Relaxed structures: LaCoGa5

In LaCoGa5, every Co atom was replaced by Fe, Ir or Pt. Each began in the structure of LaCoGa5, and the atoms and the lattice relaxed within its symmetry.

LaIrGa5 (P4/mmm), relaxed in PBEsol (VASP):
{"group": "P4/mmm", "cell": {"a": 4.377, "c": 6.952}, "sites": [["Ga", "1c", 0.5, 0.5, 0], ["Ga", "4i", 0, 0.5, 0.3091], ["Ir", "1b", 0, 0, 0.5], ["La", "1a", 0, 0, 0]]}

LaPtGa5 (P4/mmm), relaxed in PBEsol (VASP):
{"group": "P4/mmm", "cell": {"a": 4.405, "c": 6.962}, "sites": [["Ga", "1c", 0.5, 0.5, 0], ["Ga", "4i", 0, 0.5, 0.3045], ["La", "1a", 0, 0, 0], ["Pt", "1b", 0, 0, 0.5]]}

LaIrGa5 (P4/mmm), held on the lattice of LaCoGa5, relaxed in r2SCAN (VASP):
{"group": "P4/mmm", "cell": {"a": 4.3, "c": 6.984}, "sites": [["Ga", "1c", 0.5, 0.5, 0], ["Ga", "4i", 0, 0.5, 0.309], ["Ir", "1b", 0, 0, 0.5], ["La", "1a", 0, 0, 0]]}

LaIrGa5 (P4/mmm), held on the lattice of LaCoGa5, relaxed in PBEsol (VASP):
{"group": "P4/mmm", "cell": {"a": 4.267, "c": 6.928}, "sites": [["Ga", "1c", 0.5, 0.5, 0], ["Ga", "4i", 0, 0.5, 0.3068], ["Ir", "1b", 0, 0, 0.5], ["La", "1a", 0, 0, 0]]}
